Relaxed structures: C4H5N3O2

Hydrostatic pressure was applied to C4H5N3O2. The atoms and the lattice relaxed at each pressure.

C4H5N3O2 (P1), relaxed in r2SCAN+D4:
14
Lattice="3.9229 -0.018 0.0416 1.2715 5.5151 -0.0193 0.6355 -0.1257 6.0368" pbc="T T T"
H 1.22 1.908 0.509
H 2.739 2.732 0.885
H 2.483 5.124 1.104
C 1.84 2.293 1.311
H 1.287 3.04 1.877
C 3.1 5.397 1.946
N 2.195 1.181 2.181
N 3.556 4.592 2.875
C 2.931 1.22 3.318
H 3.345 2.133 3.717
C 4.244 5.416 3.709
N 4.918 4.906 4.842
O 4.841 3.704 5.088
O 4.287 0.193 5.554

C4H5N3O2 (P1), relaxed in HSE06+D3(BJ):
14
Lattice="4.0044 -0.0004 -0.0256 1.3231 5.5286 -0.0203 0.5438 -0.0996 6.1424" pbc="T T T"
H 1.226 1.937 0.531
H 2.753 2.746 0.895
H 2.545 5.166 1.115
C 1.857 2.312 1.33
H 1.314 3.064 1.898
C 3.161 5.439 1.957
N 2.209 1.202 2.192
N 3.616 4.636 2.883
C 2.946 1.238 3.325
H 3.365 2.149 3.724
C 4.305 5.454 3.716
N 4.966 4.942 4.859
O 4.866 3.756 5.107
O 4.282 0.202 5.564

C4H5N3O2 (P1), at 1.5 GPa, relaxed in r2SCAN+D3(BJ):
14
Lattice="3.6341 -0.0084 0.0501 1.1927 5.3934 -0.014 0.591 -0.1153 6.1242" pbc="T T T"
H 1.144 1.86 0.49
H 2.636 2.7 0.903
H 2.335 4.98 1.093
C 1.728 2.263 1.307
H 1.154 3.013 1.843
C 2.904 5.26 1.964
N 2.054 1.169 2.206
N 3.304 4.468 2.927
C 2.711 1.226 3.391
H 3.091 2.145 3.809
C 3.931 5.302 3.796
N 4.546 4.799 4.957
O 4.461 3.596 5.202
O 3.959 0.207 5.694

C4H5N3O2 (P1), at 1.5 GPa, relaxed in rVV10 (doubtful: it relaxed to a cell whose proportions differ from the given one's by over 8%):
14
Lattice="3.8005 -0.0277 0.1055 1.2186 5.3936 -0.0231 0.715 -0.1508 5.9044" pbc="T T T"
H 1.179 1.868 0.467
H 2.7 2.707 0.84
H 2.387 4.979 1.065
C 1.795 2.27 1.273
H 1.228 3.023 1.828
C 3.01 5.247 1.912
N 2.15 1.163 2.165
N 3.471 4.432 2.842
C 2.884 1.199 3.314
H 3.297 2.115 3.725
C 4.155 5.259 3.691
N 4.848 4.727 4.804
O 4.784 3.498 5.029
O 4.288 0.131 5.545

C4H5N3O2 (P1), at 1.5 GPa, relaxed in r2SCAN+D4:
14
Lattice="3.6409 -0.009 0.0488 1.1942 5.3981 -0.0134 0.5899 -0.1143 6.1263" pbc="T T T"
H 1.147 1.862 0.491
H 2.638 2.702 0.906
H 2.339 4.986 1.095
C 1.731 2.264 1.309
H 1.156 3.014 1.845
C 2.909 5.266 1.966
N 2.057 1.17 2.207
N 3.309 4.473 2.928
C 2.715 1.226 3.39
H 3.095 2.144 3.809
C 3.936 5.307 3.796
N 4.551 4.805 4.957
O 4.467 3.602 5.202
O 3.963 0.209 5.692

C4H5N3O2 (P1), at 1.5 GPa, relaxed in HSE06+D3(BJ):
14
Lattice="3.7153 0.0085 0.0179 1.2446 5.3921 -0.0185 0.5491 -0.1053 6.1554" pbc="T T T"
H 1.164 1.879 0.501
H 2.669 2.699 0.899
H 2.398 5.001 1.099
C 1.762 2.273 1.314
H 1.198 3.031 1.849
C 2.974 5.281 1.965
N 2.081 1.182 2.208
N 3.381 4.489 2.92
C 2.753 1.234 3.38
H 3.144 2.149 3.793
C 4.021 5.316 3.781
N 4.632 4.808 4.943
O 4.522 3.621 5.19
O 4.003 0.201 5.67

C4H5N3O2 (P1), at 3 GPa, relaxed in r2SCAN+D4:
14
Lattice="3.5328 -0.0126 0.0711 1.1549 5.3214 -0.0163 0.6022 -0.1238 6.0823" pbc="T T T"
H 1.115 1.828 0.472
H 2.595 2.678 0.893
H 2.265 4.896 1.076
C 1.687 2.24 1.292
H 1.104 2.988 1.818
C 2.827 5.175 1.951
N 2.008 1.155 2.199
N 3.214 4.383 2.917
C 2.645 1.214 3.392
H 3.018 2.131 3.817
C 3.827 5.219 3.792
N 4.437 4.713 4.948
O 4.365 3.507 5.183
O 3.878 0.192 5.697

C4H5N3O2 (P1), at 3 GPa, relaxed in HSE06+D3(BJ):
14
Lattice="3.5839 0.0057 0.0455 1.1994 5.3095 -0.0226 0.5657 -0.1177 6.1105" pbc="T T T"
H 1.131 1.84 0.478
H 2.622 2.671 0.888
H 2.313 4.901 1.078
C 1.713 2.245 1.295
H 1.138 3.002 1.817
C 2.878 5.181 1.95
N 2.024 1.164 2.201
N 3.268 4.392 2.912
C 2.671 1.222 3.385
H 3.053 2.138 3.804
C 3.891 5.221 3.781
N 4.493 4.711 4.941
O 4.392 3.521 5.177
O 3.898 0.184 5.684

C4H5N3O2 (P1), at 4.5 GPa, relaxed in r2SCAN+D3(BJ):
14
Lattice="3.4523 -0.0144 0.0875 1.1259 5.2597 -0.0209 0.6119 -0.1343 6.0424" pbc="T T T"
H 1.093 1.8 0.455
H 2.562 2.657 0.88
H 2.207 4.824 1.056
C 1.655 2.22 1.276
H 1.066 2.967 1.795
C 2.765 5.101 1.933
N 1.972 1.142 2.191
N 3.142 4.311 2.904
C 2.594 1.205 3.391
H 2.963 2.121 3.819
C 3.746 5.147 3.785
N 4.354 4.638 4.935
O 4.292 3.429 5.16
O 3.817 0.175 5.695

C4H5N3O2 (P1), at 4.5 GPa, relaxed in rVV10:
14
Lattice="3.5356 -0.018 0.1123 1.1478 5.2722 -0.0304 0.6722 -0.1562 5.9649" pbc="T T T"
H 1.121 1.812 0.438
H 2.611 2.667 0.851
H 2.241 4.84 1.04
C 1.697 2.233 1.259
H 1.107 2.989 1.782
C 2.825 5.111 1.91
N 2.018 1.148 2.182
N 3.231 4.304 2.869
C 2.677 1.197 3.374
C 3.862 5.138 3.748
H 3.065 2.114 3.804
N 4.508 4.608 4.878
O 4.452 3.376 5.09
O 3.984 0.132 5.656

C4H5N3O2 (P1), at 4.5 GPa, relaxed in r2SCAN+D4:
14
Lattice="3.4569 -0.0155 0.0871 1.1257 5.2631 -0.0195 0.6122 -0.1329 6.0429" pbc="T T T"
H 1.093 1.802 0.456
H 2.562 2.659 0.881
H 2.209 4.828 1.059
C 1.656 2.22 1.278
H 1.067 2.967 1.797
C 2.767 5.105 1.936
N 1.974 1.143 2.191
N 3.145 4.314 2.905
C 2.597 1.204 3.39
H 2.966 2.12 3.819
C 3.749 5.15 3.784
N 4.357 4.642 4.935
O 4.296 3.433 5.16
O 3.82 0.177 5.693

C4H5N3O2 (P1), at 4.5 GPa, relaxed in HSE06+D3(BJ):
14
Lattice="3.4943 0.0045 0.0643 1.1687 5.2479 -0.0273 0.5773 -0.1289 6.0714" pbc="T T T"
H 1.109 1.811 0.459
H 2.59 2.649 0.877
H 2.252 4.828 1.06
C 1.68 2.224 1.278
H 1.098 2.981 1.791
C 2.811 5.107 1.935
N 1.984 1.151 2.193
N 3.189 4.32 2.902
C 2.615 1.212 3.385
H 2.993 2.127 3.808
C 3.801 5.15 3.775
N 4.4 4.637 4.931
O 4.308 3.445 5.157
O 3.827 0.17 5.686

C4H5N3O2 (P1), at 6 GPa, relaxed in r2SCAN+D4:
14
Lattice="3.3973 -0.0187 0.1004 1.1016 5.2159 -0.0219 0.6189 -0.1394 6.0092" pbc="T T T"
H 1.075 1.78 0.444
H 2.536 2.644 0.872
H 2.163 4.774 1.046
C 1.631 2.205 1.266
H 1.036 2.95 1.78
C 2.718 5.05 1.923
N 1.946 1.133 2.185
N 3.09 4.259 2.894
C 2.557 1.195 3.388
H 2.924 2.11 3.821
C 3.686 5.094 3.777
N 4.294 4.584 4.922
O 4.243 3.373 5.139
O 3.774 0.165 5.689

C4H5N3O2 (P1), at 6 GPa, relaxed in HSE06+D3(BJ):
14
Lattice="3.4242 0.0015 0.0787 1.1418 5.1987 -0.0296 0.5836 -0.1354 6.04" pbc="T T T"
H 1.091 1.787 0.445
H 2.561 2.633 0.869
H 2.201 4.771 1.047
C 1.652 2.206 1.266
H 1.064 2.962 1.771
C 2.755 5.049 1.924
N 1.952 1.141 2.187
N 3.124 4.263 2.894
C 2.569 1.204 3.385
H 2.943 2.118 3.812
C 3.727 5.093 3.771
N 4.322 4.579 4.923
O 4.24 3.384 5.142
O 3.769 0.159 5.687
